Crystal record: LiSr4Mg (I422)

The starting structure is that of Sr2Mg (I4/mcm), with half of the Mg replaced by Li in one ordered arrangement.

How was it computed?
The geometry is from PBEsol (VASP, 520 eV cutoff) under symmetry constraints. Values from the machine-learned potential MACE-MPA-0 follow a separate relaxation.

Computing times, on virtual CPUs of a shared server
Method | k-points | One run
PBEsol (VASP) | 6×6×6 | 2.8 min on 2 CPUs
MACE-MPA-0 | n/a | under 1 s on 1 CPU
One run is the wall time to compute the 6-atom cell from scratch, at fixed geometry with those k-points, plus any analysis of its bands, orbitals and charges, which differs between methods.

The density of states is a broadened average over interpolated bands, and can be 20% or more from the value at the Fermi level itself.

Where are the atoms?
The crystal is tetragonal (I422). Its primitive cell in fractional coordinates:
a, b, c = 6.991, 6.991, 6.991 Å; α, β, γ = 104.24°, 104.24°, 120.53°
Li 0.5 0.5 0
Mg 0 0 0
Sr 0.4154 0.5846 0.5
Sr 0.0846 0.9154 0.5
Sr 0.9154 0.4154 0.8309
Sr 0.5846 0.0846 0.1691

What is known of its stability?
At 0 K, MACE-MPA-0 finds no imaginary vibration in a supercell of 48 atoms.

What does the calculation predict?
Method | Formation energy (eV/atom) | Volume per atom (Å³) | Bulk modulus (GPa) | Density of states at E_F (states/eV per atom)
PBEsol | 0.000 | 42.60 | n/a | 1.12
MACE-MPA-0 | −0.006 | 43.21 | 15 | n/a

It has no band gap in PBEsol, and the states at the Fermi level are mainly Sr d and Sr p.